Crystal record: Pb4MgSe3S2 (P1)

This crystal was derived from Pb4CdS5 (I4) by replacing Cd by Mg, then replacing 60% of the S by Se in an ordered pattern.

How was it computed?
Structure relaxed by r2SCAN in the program VASP. Also run on that structure: the hybrid HSE06 (VASP).

Computing times, on virtual CPUs of a shared Intel Xeon server
Method | k-points | One run
r2SCAN (VASP) | 5×5×5 | not given
GLLB-SC (GPAW) | 5×5×5 | 2.9 min on 6 CPUs
TASK (VASP) | 5×5×5 | not given
HSE06 (VASP) | 3×3×3 | not given
One run is the wall time to compute the 10-atom cell from scratch, at fixed geometry with those k-points, plus any analysis of its bands, orbitals and charges, which differs between methods.

Spin-orbit coupling is left out of the properties listed below, though the crystal holds Pb. The formation energy's elemental references include the S8 molecule.

What does the calculation predict?
Band gap (eV): r2SCAN gives 1.23, HSE06 gives 1.43
Formation energy (eV/atom): r2SCAN gives −0.819
Volume per atom (Å³): r2SCAN gives 26.99
Harmonic-mean hole mass (m_e): r2SCAN gives 0.29

In r2SCAN the gap is indirect; the valence edge is mainly Se p and Pb s. TASK in the program VASP disagrees on the band gap, giving 1.97 eV. PBEsol in the program VASP disagrees on the band gap, giving 0.75 eV.

What is known of its stability?
At 0 K, the machine-learned potential PET-MAD-S 1.6 finds no imaginary vibration in a supercell of 80 atoms.

Where are the atoms?
data_Pb4MgSe3S2
_symmetry_space_group_name_H-M 'P1'
_symmetry_Int_Tables_number 1
_cell_length_a 6.116
_cell_length_b 7.292
_cell_length_c 7.297
_cell_angle_alpha 80.08
_cell_angle_beta 65.63
_cell_angle_gamma 65.58
loop_
_atom_site_label
_atom_site_fract_x
_atom_site_fract_y
_atom_site_fract_z
S1 0.0393 0.0027 0.997
Se1 0.781 0.6369 0.8215
Se2 0.6068 0.1788 0.6285
S2 0.2503 0.3615 0.175
Se3 0.4131 0.8181 0.3704
Mg1 0.4421 0.0129 0.0067
Pb1 0.2938 0.6054 0.8138
Pb2 0.1035 0.1976 0.6017
Pb3 0.6982 0.3863 0.1934
Pb4 0.9046 0.7998 0.392